Ba4Mg5La (P4/mmm)

The starting structure is a calculated one from the Alexandria database (agm006121735).

Structure relaxed by r2SCAN in our DFT code. Also run on that structure: the hybrid HSE06 (our DFT code). Relaxed separately: PBEsol (our DFT code) and the machine-learned potential SevenNet-0.

Computing times, on virtual CPUs of a shared AMD EPYC server
Method | k-points | One run
r2SCAN (our DFT code) | 7×7×2 | 62 s on 1 CPU
r2SCAN (VASP) | 7×7×2 | not given
PBEsol (our DFT code) | 7×7×2 | 32 s on 1 CPU
r2SCAN+SOC (our DFT code) | 7×7×2 | 84 s on 2 CPUs
HSE06 (our DFT code) | 7×7×2 | 57 s on 6 CPUs
SevenNet-0 | n/a | under 1 s on 1 CPU
One run is the wall time to compute the 10-atom cell from scratch, at fixed geometry with those k-points, plus any analysis of its bands, orbitals and charges, which differs between methods.

HSE06 tends to make a metal's bands too wide and its moments too large, so a GGA is often nearer to measurement. The density of states is a broadened average over interpolated bands, and can be 20% or more from the value at the Fermi level itself.

Formation energy (eV/atom): r2SCAN gives −0.052, PBEsol gives −0.058, SevenNet-0 gives −0.063
Volume per atom (Å³): r2SCAN gives 39.64, PBEsol gives 37.14, SevenNet-0 gives 39.37
Bulk modulus (GPa): PBEsol gives 20, SevenNet-0 gives 19
Density of states at E_F (states/eV per atom): r2SCAN gives 0.96, HSE06 gives 0.81, PBEsol gives 0.99
Highest phonon at Γ (cm⁻¹): PBEsol gives 172, SevenNet-0 gives 146

It has no band gap in r2SCAN, and the states at the Fermi level are mainly Ba d, Mg p and La d. It has none in HSE06 either. With 9×9×3 k-points in place of 7×7×2, r2SCAN gives a density of states at E_F of 0.87 states/eV per atom.

At 0 K, PBEsol finds no imaginary vibration at the zone centre, though SevenNet-0 finds it unstable, with imaginary vibration in a supercell of 40 atoms (down to 48i cm⁻¹).

{"space_group": "P4/mmm (No. 123)", "abc_angstrom": [4.28, 4.28, 21.644], "angles": [90, 90, 90], "sites": [["Mg", "1d", 0.5, 0.5, 0.5], ["Mg", "2h", 0.5, 0.5, 0.0798], ["Mg", "2h", 0.5, 0.5, 0.2935], ["Ba", "2g", 0, 0, 0.1879], ["Ba", "2g", 0, 0, 0.3969], ["La", "1a", 0, 0, 0]]}